Orthorhombic CoRuCuPt from first principles

CoRuCuPt was modelled from Ru2RhPt (Pmm2; itself made from Ru by substitution) by replacing Rh by Cu, then making a 1 + 1 superlattice of Ru and Co (001) planes ({10-10} on the underlying hexagonal axes).

The geometry is from PBEsol (VASP, 500 eV cutoff) under symmetry constraints. Single-point runs followed with r2SCAN (Quantum ESPRESSO). Values from the machine-learned potential MACE-MPA-0 follow a separate relaxation.

Computing times, on virtual CPUs of a shared server
Method | k-points | One run
PBEsol (VASP) | 14×9×8 | not given
r2SCAN (Quantum ESPRESSO) | 14×9×8 | 7.6 min on 16 CPUs
MACE-MPA-0 | n/a | under 1 s on 1 CPU
One run is the wall time to compute the 4-atom cell from scratch, at fixed geometry with those k-points, plus any analysis of its bands, orbitals and charges, which differs between methods.

The density of states is a broadened average over interpolated bands, and can be 20% or more from the value at the Fermi level itself. Bulk CoRuCuPt (1 + 1 superlattice) was computed with parallel spins. At its relaxed geometry under PBEsol, one antiparallel start ends about 35 meV per magnetic atom higher, and no other order was tried.

{"space_group": "Pmm2 (No. 25)", "abc_angstrom": [2.64, 4.342, 4.452], "angles": [90, 90, 90], "sites": [["Co", "1d", 0.5, 0.5, 0.6738], ["Ru", "1b", 0, 0.5, 0.1636], ["Cu", "1a", 0, 0, 0.8286], ["Pt", "1c", 0.5, 0, 0.334]]}

Property | PBEsol | MACE-MPA-0 | r2SCAN
Formation energy (eV/atom) | 0.146 | 0.116 | n/a
Spin moment per atom (μB) | 0.49 | n/a | 0.77
Volume per atom (Å³) | 12.76 | 13.33 | n/a
Bulk modulus (GPa) | n/a | 221 | n/a
Density of states within 0.4 eV of E_F (states/eV per atom) | 1.26 | n/a | 0.84

It has no band gap in PBEsol, and the states at the Fermi level are mainly Co d and Ru d. All-electron PBE in the program Elk has no result, as it failed a test of convergence.

At 0 K, MACE-MPA-0 finds no imaginary vibration in a supercell of 64 atoms. In PBEsol it is unstable against its elements.